Relaxed structures: Ti4GaSn

Biaxial strain was applied to Ti4GaSn in the (11-20) plane. Positive strain is tensile. The atoms and the rest of the lattice relaxed, so that the only stress is the imposed one.

Ti4GaSn (P-6m2), relaxed in optB86b-vdW (VASP):
{"group": "P-6m2", "cell": {"a": 4.62, "c": 5.507}, "sites": [["Ga", "1b", 0, 0, 0.5], ["Sn", "1c", "1/3", "2/3", 0], ["Ti", "1a", 0, 0, 0], ["Ti", "1d", "1/3", "2/3", 0.5], ["Ti", "2i", "2/3", "1/3", 0.2537]]}

Ti4GaSn (P-6m2), relaxed in mBEEF (VASP):
{"group": "P-6m2", "cell": {"a": 4.606, "c": 5.497}, "sites": [["Ga", "1b", 0, 0, 0.5], ["Sn", "1c", "1/3", "2/3", 0], ["Ti", "1a", 0, 0, 0], ["Ti", "1d", "1/3", "2/3", 0.5], ["Ti", "2i", "2/3", "1/3", 0.2535]]}

Ti4GaSn (P-6m2), relaxed in r2SCAN+SOC (our DFT code):
{"group": "P-6m2", "cell": {"a": 4.622, "c": 5.551}, "sites": [["Ga", "1b", 0, 0, 0.5], ["Sn", "1c", "1/3", "2/3", 0], ["Ti", "1a", 0, 0, 0], ["Ti", "1d", "1/3", "2/3", 0.5], ["Ti", "2i", "2/3", "1/3", 0.2536]]}

Ti4GaSn (P-6m2), relaxed in HSE12s (our DFT code):
{"group": "P-6m2", "cell": {"a": 4.598, "c": 5.564}, "sites": [["Ga", "1b", 0, 0, 0.5], ["Sn", "1c", "1/3", "2/3", 0], ["Ti", "1a", 0, 0, 0], ["Ti", "1d", "1/3", "2/3", 0.5], ["Ti", "2i", "2/3", "1/3", 0.2538]]}

Ti4GaSn (P-6m2), relaxed in optB88-vdW (SIESTA):
{"group": "P-6m2", "cell": {"a": 4.658, "c": 5.553}, "sites": [["Ga", "1b", 0, 0, 0.5], ["Sn", "1c", "1/3", "2/3", 0], ["Ti", "1a", 0, 0, 0], ["Ti", "1d", "1/3", "2/3", 0.5], ["Ti", "2i", "2/3", "1/3", 0.2543]]}

Ti4GaSn (P-6m2), -1.5% biaxial strain in the (11-20) plane, relaxed in r2SCAN (our DFT code):
{"group": "Amm2", "cell": {"a": 5.469, "b": 4.671, "c": 7.886}, "sites": [["Ga", "2b", 0.5, 0, 0.999], ["Sn", "2a", 0, 0, 0.3339], ["Ti", "2a", 0, 0, 0.9975], ["Ti", "2b", 0.5, 0, 0.3346], ["Ti", "4c", 0.2538, 0, 0.6675]]}

Ti4GaSn (P-6m2), -1.5% biaxial strain in the (11-20) plane, relaxed in PBEsol (our DFT code):
{"group": "Amm2", "cell": {"a": 5.398, "b": 4.645, "c": 7.838}, "sites": [["Ga", "2b", 0.5, 0, 0.9991], ["Sn", "2a", 0, 0, 0.3338], ["Ti", "2a", 0, 0, 0.9973], ["Ti", "2b", 0.5, 0, 0.3348], ["Ti", "4c", 0.2534, 0, 0.6675]]}

Ti4GaSn (P-6m2), -1.5% biaxial strain in the (11-20) plane, relaxed in r2SCAN+SOC (our DFT code):
{"group": "Amm2", "cell": {"a": 5.468, "b": 4.67, "c": 7.885}, "sites": [["Ga", "2b", 0.5, 0, 0.999], ["Sn", "2a", 0, 0, 0.3339], ["Ti", "2a", 0, 0, 0.9976], ["Ti", "2b", 0.5, 0, 0.3346], ["Ti", "4c", 0.2537, 0, 0.6675]]}

Ti4GaSn (P-6m2), -1.5% biaxial strain in the (11-20) plane, relaxed in HSE06 (our DFT code):
{"group": "Amm2", "cell": {"a": 5.48, "b": 4.646, "c": 7.848}, "sites": [["Ga", "2b", 0.5, 0, 0.9991], ["Sn", "2a", 0, 0, 0.3338], ["Ti", "2a", 0, 0, 0.9975], ["Ti", "2b", 0.5, 0, 0.3346], ["Ti", "4c", 0.2537, 0, 0.6675]]}

Ti4GaSn (P-6m2), -3% biaxial strain in the (11-20) plane, relaxed in r2SCAN (our DFT code):
{"group": "Amm2", "cell": {"a": 5.385, "b": 4.716, "c": 7.766}, "sites": [["Ga", "2b", 0.5, 0, 0.9983], ["Sn", "2a", 0, 0, 0.3344], ["Ti", "2a", 0, 0, 0.9953], ["Ti", "2b", 0.5, 0, 0.3358], ["Ti", "4c", 0.254, 0, 0.6682]]}

Ti4GaSn (P-6m2), -3% biaxial strain in the (11-20) plane, relaxed in PBEsol (our DFT code):
{"group": "Amm2", "cell": {"a": 5.316, "b": 4.69, "c": 7.719}, "sites": [["Ga", "2b", 0.5, 0, 0.9984], ["Sn", "2a", 0, 0, 0.3342], ["Ti", "2a", 0, 0, 0.9948], ["Ti", "2b", 0.5, 0, 0.3363], ["Ti", "4c", 0.2537, 0, 0.6682]]}

Ti4GaSn (P-6m2), -3% biaxial strain in the (11-20) plane, relaxed in r2SCAN+SOC (our DFT code):
{"group": "Amm2", "cell": {"a": 5.384, "b": 4.715, "c": 7.765}, "sites": [["Ga", "2b", 0.5, 0, 0.9982], ["Sn", "2a", 0, 0, 0.3344], ["Ti", "2a", 0, 0, 0.9953], ["Ti", "2b", 0.5, 0, 0.3358], ["Ti", "4c", 0.2539, 0, 0.6682]]}

Ti4GaSn (P-6m2), -3% biaxial strain in the (11-20) plane, relaxed in HSE06 (our DFT code):
{"group": "Amm2", "cell": {"a": 5.397, "b": 4.689, "c": 7.729}, "sites": [["Ga", "2b", 0.5, 0, 0.9984], ["Sn", "2a", 0, 0, 0.3342], ["Ti", "2a", 0, 0, 0.9952], ["Ti", "2b", 0.5, 0, 0.3357], ["Ti", "4c", 0.2538, 0, 0.6682]]}

Ti4GaSn (P-6m2), -4.5% biaxial strain in the (11-20) plane, relaxed in r2SCAN (our DFT code):
{"group": "Amm2", "cell": {"a": 5.302, "b": 4.759, "c": 7.646}, "sites": [["Ga", "2b", 0.5, 0, 0.9977], ["Sn", "2a", 0, 0, 0.3348], ["Ti", "2a", 0, 0, 0.993], ["Ti", "2b", 0.5, 0, 0.3369], ["Ti", "4c", 0.2544, 0, 0.6688]]}

Ti4GaSn (P-6m2), -4.5% biaxial strain in the (11-20) plane, relaxed in PBEsol (our DFT code):
{"group": "Amm2", "cell": {"a": 5.234, "b": 4.732, "c": 7.6}, "sites": [["Ga", "2b", 0.5, 0, 0.998], ["Sn", "2a", 0, 0, 0.3344], ["Ti", "2a", 0, 0, 0.9923], ["Ti", "2b", 0.5, 0, 0.3378], ["Ti", "4c", 0.2542, 0, 0.6687]]}

Ti4GaSn (P-6m2), -4.5% biaxial strain in the (11-20) plane, relaxed in optB86b-vdW (VASP):
{"group": "Amm2", "cell": {"a": 5.26, "b": 4.761, "c": 7.642}, "sites": [["Ga", "2b", 0.5, 0, 0.998], ["Sn", "2a", 0, 0, 0.3344], ["Ti", "2a", 0, 0, 0.9922], ["Ti", "2b", 0.5, 0, 0.3377], ["Ti", "4c", 0.2545, 0, 0.6688]]}

Ti4GaSn (P-6m2), -4.5% biaxial strain in the (11-20) plane, relaxed in mBEEF (VASP):
{"group": "Amm2", "cell": {"a": 5.25, "b": 4.76, "c": 7.619}, "sites": [["Ga", "2b", 0.5, 0, 0.9957], ["Sn", "2a", 0, 0, 0.3355], ["Ti", "2a", 0, 0, 0.9933], ["Ti", "2b", 0.5, 0, 0.3368], ["Ti", "4c", 0.2546, 0, 0.6693]]}

Ti4GaSn (P-6m2), -4.5% biaxial strain in the (11-20) plane, relaxed in r2SCAN+SOC (our DFT code):
{"group": "Amm2", "cell": {"a": 5.301, "b": 4.758, "c": 7.645}, "sites": [["Ga", "2b", 0.5, 0, 0.9977], ["Sn", "2a", 0, 0, 0.3348], ["Ti", "2a", 0, 0, 0.9931], ["Ti", "2b", 0.5, 0, 0.3369], ["Ti", "4c", 0.2544, 0, 0.6688]]}

Ti4GaSn (P-6m2), -4.5% biaxial strain in the (11-20) plane, relaxed in HSE06 (our DFT code):
{"group": "Amm2", "cell": {"a": 5.313, "b": 4.734, "c": 7.609}, "sites": [["Ga", "2b", 0.5, 0, 0.9978], ["Sn", "2a", 0, 0, 0.3347], ["Ti", "2a", 0, 0, 0.9931], ["Ti", "2b", 0.5, 0, 0.3367], ["Ti", "4c", 0.2541, 0, 0.6689]]}

Ti4GaSn (P-6m2), -4.5% biaxial strain in the (11-20) plane, relaxed in HSE12s (our DFT code):
{"group": "Amm2", "cell": {"a": 5.313, "b": 4.725, "c": 7.605}, "sites": [["Ga", "2b", 0.5, 0, 0.9977], ["Sn", "2a", 0, 0, 0.3349], ["Ti", "2a", 0, 0, 0.9936], ["Ti", "2b", 0.5, 0, 0.3364], ["Ti", "4c", 0.2541, 0, 0.6687]]}

Ti4GaSn (P-6m2), -4.5% biaxial strain in the (11-20) plane, relaxed in optB88-vdW (SIESTA):
{"group": "Amm2", "cell": {"a": 5.303, "b": 4.805, "c": 7.705}, "sites": [["Ga", "2b", 0.5, 0, 0.998], ["Sn", "2a", 0, 0, 0.3346], ["Ti", "2a", 0, 0, 0.9919], ["Ti", "2b", 0.5, 0, 0.3374], ["Ti", "4c", 0.255, 0, 0.6691]]}

Ti4GaSn (P-6m2), -4.5% biaxial strain in the (11-20) plane, other dimensions held, relaxed in r2SCAN (our DFT code):
{"group": "Amm2", "cell": {"a": 5.302, "b": 4.622, "c": 7.646}, "sites": [["Ga", "2b", 0.5, 0, 0.9988], ["Sn", "2a", 0, 0, 0.334], ["Ti", "2a", 0, 0, 0.9955], ["Ti", "2b", 0.5, 0, 0.3358], ["Ti", "4c", 0.2546, 0, 0.668]]}

Ti4GaSn (P-6m2), -4.5% biaxial strain in the (11-20) plane, other dimensions held, relaxed in PBEsol (our DFT code):
{"group": "Amm2", "cell": {"a": 5.234, "b": 4.594, "c": 7.6}, "sites": [["Ga", "2b", 0.5, 0, 0.9989], ["Sn", "2a", 0, 0, 0.3339], ["Ti", "2a", 0, 0, 0.9951], ["Ti", "2b", 0.5, 0, 0.3363], ["Ti", "4c", 0.2544, 0, 0.6679]]}

Ti4GaSn (P-6m2), -4.5% biaxial strain in the (11-20) plane, other dimensions held, relaxed in r2SCAN+SOC (our DFT code):
{"group": "Amm2", "cell": {"a": 5.301, "b": 4.622, "c": 7.645}, "sites": [["Ga", "2b", 0.5, 0, 0.9988], ["Sn", "2a", 0, 0, 0.334], ["Ti", "2a", 0, 0, 0.9955], ["Ti", "2b", 0.5, 0, 0.3358], ["Ti", "4c", 0.2545, 0, 0.6679]]}

Ti4GaSn (P-6m2), -4.5% biaxial strain in the (11-20) plane, other dimensions held, relaxed in HSE06 (our DFT code):
{"group": "Amm2", "cell": {"a": 5.313, "b": 4.6, "c": 7.609}, "sites": [["Ga", "2b", 0.5, 0, 0.9988], ["Sn", "2a", 0, 0, 0.334], ["Ti", "2a", 0, 0, 0.9955], ["Ti", "2b", 0.5, 0, 0.3357], ["Ti", "4c", 0.2543, 0, 0.668]]}
